Relaxed structures: Li2O

A uniaxial stress strained Li2O along [110]. Positive strain is tensile. The atoms and the rest of the lattice relaxed, so that the only stress is the imposed one.

Li2O (Fm-3m), relaxed in PBEsol (Quantum ESPRESSO):
{"group": "Fm-3m", "cell": {"a": 4.575}, "sites": [["Li", "8c", 0.25, 0.25, 0.25], ["O", "4a", 0, 0, 0]]}

Li2O (Fm-3m), relaxed in LDA (VASP):
{"group": "Fm-3m", "cell": {"a": 4.502}, "sites": [["Li", "8c", 0.25, 0.25, 0.25], ["O", "4a", 0, 0, 0]]}

Li2O (Fm-3m), relaxed in MS-PBEl (VASP):
{"group": "Fm-3m", "cell": {"a": 4.604}, "sites": [["Li", "8c", 0.25, 0.25, 0.25], ["O", "4a", 0, 0, 0]]}

Li2O (Fm-3m), relaxed in PBEsol+D3 (SIESTA):
{"group": "Fm-3m", "cell": {"a": 4.554}, "sites": [["Li", "8c", 0.25, 0.25, 0.25], ["O", "4a", 0, 0, 0]]}

Li2O (Fm-3m), +0.8% uniaxial strain along [110], relaxed in PBEsol (Quantum ESPRESSO):
{"group": "Immm", "cell": {"a": 3.227, "b": 3.261, "c": 4.573}, "sites": [["Li", "4j", 0, 0.5, 0.2499], ["O", "2a", 0, 0, 0]]}

Li2O (Fm-3m), +0.8% uniaxial strain along [110], relaxed in LDA (VASP):
{"group": "Immm", "cell": {"a": 3.176, "b": 3.209, "c": 4.499}, "sites": [["Li", "4j", 0, 0.5, 0.2498], ["O", "2a", 0, 0, 0]]}

Li2O (Fm-3m), +0.8% uniaxial strain along [110], relaxed in r2SCAN (VASP):
{"group": "Immm", "cell": {"a": 3.224, "b": 3.259, "c": 4.574}, "sites": [["Li", "4j", 0, 0.5, 0.2508], ["O", "2a", 0, 0, 0]]}

Li2O (Fm-3m), +0.8% uniaxial strain along [110], relaxed in MS-PBEl (VASP):
{"group": "Immm", "cell": {"a": 3.24, "b": 3.288, "c": 4.59}, "sites": [["Li", "4j", 0, 0.5, 0.2488], ["O", "2a", 0, 0, 0]]}

Li2O (Fm-3m), +0.8% uniaxial strain along [110], relaxed in PBEsol+D3 (SIESTA):
{"group": "Immm", "cell": {"a": 3.213, "b": 3.246, "c": 4.552}, "sites": [["Li", "4j", 0, 0.5, 0.2497], ["O", "2a", 0, 0, 0]]}

Li2O (Fm-3m), +1.6% uniaxial strain along [110], relaxed in PBEsol (Quantum ESPRESSO):
{"group": "Immm", "cell": {"a": 3.219, "b": 3.287, "c": 4.571}, "sites": [["Li", "4j", 0, 0.5, 0.2499], ["O", "2a", 0, 0, 0]]}

Li2O (Fm-3m), +1.6% uniaxial strain along [110], relaxed in LDA (VASP):
{"group": "Immm", "cell": {"a": 3.168, "b": 3.234, "c": 4.496}, "sites": [["Li", "4j", 0, 0.5, 0.2496], ["O", "2a", 0, 0, 0]]}

Li2O (Fm-3m), +1.6% uniaxial strain along [110], relaxed in r2SCAN (VASP):
{"group": "Immm", "cell": {"a": 3.216, "b": 3.285, "c": 4.568}, "sites": [["Li", "4j", 0, 0.5, 0.2499], ["O", "2a", 0, 0, 0]]}

Li2O (Fm-3m), +1.6% uniaxial strain along [110], relaxed in MS-PBEl (VASP):
{"group": "Immm", "cell": {"a": 3.233, "b": 3.314, "c": 4.59}, "sites": [["Li", "4j", 0, 0.5, 0.2488], ["O", "2a", 0, 0, 0]]}

Li2O (Fm-3m), +1.6% uniaxial strain along [110], relaxed in PBEsol+D3 (SIESTA):
{"group": "Immm", "cell": {"a": 3.205, "b": 3.272, "c": 4.548}, "sites": [["Li", "4j", 0, 0.5, 0.2494], ["O", "2a", 0, 0, 0]]}

Li2O (Fm-3m), +2.4% uniaxial strain along [110], relaxed in PBEsol (Quantum ESPRESSO):
{"group": "Immm", "cell": {"a": 3.211, "b": 3.313, "c": 4.569}, "sites": [["Li", "4j", 0, 0.5, 0.2498], ["O", "2a", 0, 0, 0]]}

Li2O (Fm-3m), +2.4% uniaxial strain along [110], relaxed in r2SCAN (VASP):
{"group": "Immm", "cell": {"a": 3.209, "b": 3.311, "c": 4.558}, "sites": [["Li", "4j", 0, 0.5, 0.2493], ["O", "2a", 0, 0, 0]]}

Li2O (Fm-3m), +2.4% uniaxial strain along [110], relaxed in MS-PBEl (VASP):
{"group": "Immm", "cell": {"a": 3.221, "b": 3.34, "c": 4.593}, "sites": [["Li", "4j", 0, 0.5, 0.249], ["O", "2a", 0, 0, 0]]}

Li2O (Fm-3m), +2.4% uniaxial strain along [110], other dimensions held, relaxed in PBEsol (Quantum ESPRESSO):
{"group": "Immm", "cell": {"a": 3.235, "b": 3.313, "c": 4.575}, "sites": [["Li", "4j", 0, 0.5, 0.25], ["O", "2a", 0, 0, 0]]}

Li2O (Fm-3m), +2.4% uniaxial strain along [110], other dimensions held, relaxed in LDA (VASP):
{"group": "Immm", "cell": {"a": 3.183, "b": 3.26, "c": 4.502}, "sites": [["Li", "4j", 0, 0.5, 0.2496], ["O", "2a", 0, 0, 0]]}

Li2O (Fm-3m), +2.4% uniaxial strain along [110], other dimensions held, relaxed in r2SCAN (VASP):
{"group": "Immm", "cell": {"a": 3.233, "b": 3.311, "c": 4.573}, "sites": [["Li", "4j", 0, 0.5, 0.2507], ["O", "2a", 0, 0, 0]]}

Li2O (Fm-3m), +2.4% uniaxial strain along [110], other dimensions held, relaxed in MS-PBEl (VASP):
{"group": "Immm", "cell": {"a": 3.262, "b": 3.34, "c": 4.613}, "sites": [["Li", "4j", 0, 0.5, 0.2496], ["O", "2a", 0, 0, 0]]}

Li2O (Fm-3m), +2.4% uniaxial strain along [110], other dimensions held, relaxed in PBEsol+D3 (SIESTA):
{"group": "Immm", "cell": {"a": 3.22, "b": 3.297, "c": 4.554}, "sites": [["Li", "4j", 0, 0.5, 0.2494], ["O", "2a", 0, 0, 0]]}
